Crystal record: BaSiClF5 (I4mm)

BaSiClF5 was modelled from BaSiF6 (Fm-3m) by replacing 16.7% of the F by Cl in an ordered pattern.

r2SCAN: meta-GGA DFT (our DFT code), gave the structure
HSE06: hybrid DFT (Quantum ESPRESSO), at the r2SCAN geometry
PBEsol: plane-wave DFT (our DFT code), relaxed for itself

Computing times, on virtual CPUs of a shared Intel Xeon server
Method | k-points | One run
r2SCAN (our DFT code) | 5×5×5 | 2.3 min on 1 CPU
PBEsol (our DFT code) | 5×5×5 | 75 s on 1 CPU
rSCAN (GPAW) | 5×5×5 | not given
HSE06 (Quantum ESPRESSO) | 3×3×3 | not given
One run is the wall time to compute the 8-atom cell from scratch, at fixed geometry with those k-points, plus any analysis of its bands, orbitals and charges, which differs between methods.

A machine-learned potential finds that this structure, once disturbed, distorts and gains at least 21 meV per atom.

Property | r2SCAN | HSE06 | PBEsol
Band gap (eV) | 6.12 | 6.85 | 5.57
Formation energy (eV/atom) | −3.429 | n/a | −3.210
Volume per atom (Å³) | 21.47 | n/a | 21.18
Harmonic-mean electron mass (m_e) | 0.566 | n/a | 0.549
Mean electronic permittivity | 1.94 | n/a | 2.03

In r2SCAN the gap is direct; the valence edge is mainly Cl p.

At 0 K, r2SCAN finds it unstable, with imaginary vibration at the zone centre (down to 46i cm⁻¹).

The crystal is tetragonal (I4mm). Its primitive cell in extended XYZ format, in Å:
8
Lattice="-2.9793 -2.9793 4.2133 -3.4212 3.4212 4.2133 -6.4005 0.4419 0" pbc="T T T"
Cl -4.9 -1.058 4.213
F -7.709 1.75 4.213
F -5.302 1.717 4.213
F -7.676 -0.657 4.213
F -6.489 0.53 2.535
F -6.489 0.53 5.892
Si -6.522 0.563 4.213
Ba -9.539 3.581 4.213

Ba has 1 Cl at 3.12 and 5 F at 2.59 Å; Si has 1 Cl at 2.29 and 5 F at 1.68 Å.